Computed properties of TiAgB (P-3m1)

TiAgB was modelled from TiAuB (P-3m1) by replacing Au by Ag.

r2SCAN: meta-GGA DFT (VASP), gave the structure
HSE06: hybrid DFT (VASP), at the r2SCAN geometry
PBEsol: plane-wave DFT (Quantum ESPRESSO), relaxed for itself
RPA@r2SCAN: random-phase approximation (VASP), at the r2SCAN geometry

Computing times, on virtual CPUs of a shared Intel Xeon server
Method | k-points | One run
r2SCAN (VASP) | 14×14×4 | not given
r2SCAN (GPAW) | 14×14×4 | 2.7 min on 8 CPUs
PBEsol (Quantum ESPRESSO) | 14×14×4 | not given
TPSS (VASP) | 14×14×4 | not given
HSE06 (VASP) | 12×12×4 | not given
RPA@r2SCAN (VASP) | n/a | not given
PBEsol+DMFT (w2dynamics) | 18×18×4 | not given
One run is the wall time to compute the 6-atom cell from scratch, at fixed geometry with those k-points, plus any analysis of its bands, orbitals and charges, which differs between methods. HSE06 (VASP) takes its exact exchange from every second k-point along each axis. The RPA's time for a cell covers about twenty starts of its program, on the primitive cell and several k-meshes, which count as one run. DMFT's k-points and times are for primitive cells, which can have fewer atoms, and one run covers its bands and all the iterations of its loop.

The RPA's numerical error is about 5 meV per atom in a crystal with a clear gap and 15 in one without, or at times three times that, so it doesn't resolve smaller differences. HSE06 tends to make a metal's bands too wide and its moments too large, so a GGA is often nearer to measurement. The density of states is a broadened average over interpolated bands, and can be 20% or more from the value at the Fermi level itself.

{"space_group": "P-3m1 (No. 164)", "abc_angstrom": [3.011, 3.011, 10.049], "angles": [90, 90, 120], "sites": [["B", "2d", 0.6667, 0.3333, 0.0012], ["Ti", "2c", 0, 0, 0.155], ["Ag", "2d", 0.3333, 0.6667, 0.3831]]}

At 0 K, the machine-learned potential MACE-MPA-0 finds no imaginary vibration in a supercell of 24 atoms.

Property | Method and value
Formation energy (eV/atom) | r2SCAN gives −0.519, PBEsol gives −0.541, RPA@r2SCAN gives −0.472
Volume per atom (Å³) | r2SCAN gives 13.15, PBEsol gives 12.80
Density of states at E_F (states/eV per atom) | r2SCAN gives 0.47, HSE06 gives 0.29, PBEsol gives 0.53

It has no band gap in r2SCAN, and the states at the Fermi level are mainly Ti d. It has none in HSE06 either. Dynamical mean-field theory (PBEsol+DMFT in w2dynamics; U = 3.7 eV and J = 0.57 eV on Ti d) describes the paramagnet at 600 K. Such results depend on U and J. The paramagnet is a Fermi liquid. It has a mass enhancement of 1.1 and no large unscreened d moment.